Relaxed structures: Sc2VN3

In Sc2VN3, one V atom in 4 was replaced by Ti, Cd or Hf. All runs used one cell of 24 atoms, in which the atoms and the lattice relaxed.

Ti substituting for V in Sc2VN3 (P-3m1), 1 in 4, relaxed in LDA (VASP):
{"group": "P-3m1", "cell": {"a": 6.073, "c": 7.467}, "sites": [["N", "1a", 0, 0, 0], ["N", "2d", "1/3", "2/3", 0.3496], ["N", "3e", 0, 0.5, 0], ["N", "6i", 0.1675, 0.3351, 0.652], ["Sc", "2d", "1/3", "2/3", 0.8262], ["Sc", "6i", 0.1671, 0.3341, 0.1731], ["Ti", "1b", 0, 0, 0.5], ["V", "3f", 0, 0.5, 0.5]]}

Cd substituting for V in Sc2VN3 (P-3m1), 1 in 4, relaxed in LDA (VASP):
{"group": "P-3m1", "cell": {"a": 6.17, "c": 7.462}, "sites": [["Cd", "1b", 0, 0, 0.5], ["N", "1a", 0, 0, 0], ["N", "2d", "1/3", "2/3", 0.3477], ["N", "3e", 0, 0.5, 0], ["N", "6i", 0.179, 0.358, 0.6573], ["Sc", "2d", "1/3", "2/3", 0.8357], ["Sc", "6i", 0.167, 0.3339, 0.1754], ["V", "3f", 0, 0.5, 0.5]]}

Hf substituting for V in Sc2VN3 (P-3m1), 1 in 4, relaxed in LDA (VASP):
{"group": "P-3m1", "cell": {"a": 6.118, "c": 7.519}, "sites": [["Hf", "1b", 0, 0, 0.5], ["N", "1a", 0, 0, 0], ["N", "2d", "1/3", "2/3", 0.3488], ["N", "3e", 0, 0.5, 0], ["N", "6i", 0.1705, 0.3409, 0.6559], ["Sc", "2d", "1/3", "2/3", 0.8273], ["Sc", "6i", 0.168, 0.3361, 0.1708], ["V", "3f", 0, 0.5, 0.5]]}
